Trigonal ErMoN2 from first principles

This crystal was modelled from ScMoN2 (R-3m) by replacing Sc by In, then replacing In by Er.

PBEsol: plane-wave DFT (VASP), gave the structure
PBEsol+SOC: plane-wave DFT (VASP), at the PBEsol geometry

Computing times, on virtual CPUs of a shared Intel Xeon server
Method | k-points | One run
PBEsol (VASP) | 15×15×15 | 6.6 min on 6 CPUs
PBEsol+SOC (VASP) | 15×15×15 | 19 min on 16 CPUs
r2SCAN (VASP) | 15×15×15 | 6.3 min on 16 CPUs
One run is the wall time to compute the 4-atom cell from scratch, at fixed geometry with those k-points, plus any analysis of its bands, orbitals and charges, which differs between methods.

The cell's proportions changed by 36% as it relaxed. A machine-learned potential finds that this structure, once disturbed, distorts and gains at least 41 meV per atom. The last PBEsol run on this cell left a stress of 0.9 GPa, so it isn't at rest in the electronic state that this run found. PBEsol: Without U the 4f levels lie too near the Fermi level. PBEsol+SOC: Without U the 4f levels lie too near the Fermi level; the spins' axis needn't be the easy one; such a functional's orbital moments tend to be too small, by 30 to 50% in metallic Fe and Co and several times over in CoO; the orbital moments and any gap depend on which of an open shell's states the run finds, which needn't be the lowest. Bulk ErMoN2 was computed with parallel spins. At its relaxed geometry under PBEsol, one antiparallel start ends about 80 meV per magnetic atom lower, so the moment, gap and stability given are not the ground state's. A review of the runs doubts the formation energy and spin moment per atom from r2SCAN (VASP), as the run may have ended in a false, metastable or unconverged electronic or spin state.

The crystal is trigonal (R-3m). Its primitive cell in JSON:
{"lattice_angstrom": [[1.5793, 2.7354, 0.0], [-1.5793, 2.7354, 0.0], [0.0, -1.8236, 5.2109]], "species": ["N", "N", "Er", "Mo"], "fractional": [[0.2412, 0.2412, 0.7236], [0.7588, 0.7588, 0.2764], [0.0, 0.0, 0.0], [0.5, 0.5, 0.5]]}

Property | PBEsol | PBEsol+SOC
Formation energy (eV/atom) | −1.155 | n/a
Spin moment per atom (μB) | 0.63 | 0.59
Volume per atom (Å³) | 11.26 | n/a

It has no band gap in PBEsol, and the states at the Fermi level are mainly Er f.

At 0 K, the machine-learned potential MACE-MPA-0 finds it unstable, with imaginary vibration in a supercell of 32 atoms (down to 74i cm⁻¹).